Relaxed structures: RuO2

In RuO2, every Ru atom was replaced by Si or Hf. Each began in the structure of RuO2, and the atoms and the lattice relaxed within its symmetry.

HfO2 (P42/mnm), held on the lattice of RuO2, relaxed in PBEsol (GPAW):
{"group": "P4_2/mnm", "cell": {"a": 4.461, "c": 3.088}, "sites": [["Hf", "2a", 0, 0, 0], ["O", "4f", 0.1946, 0.8054, 0.5]]}
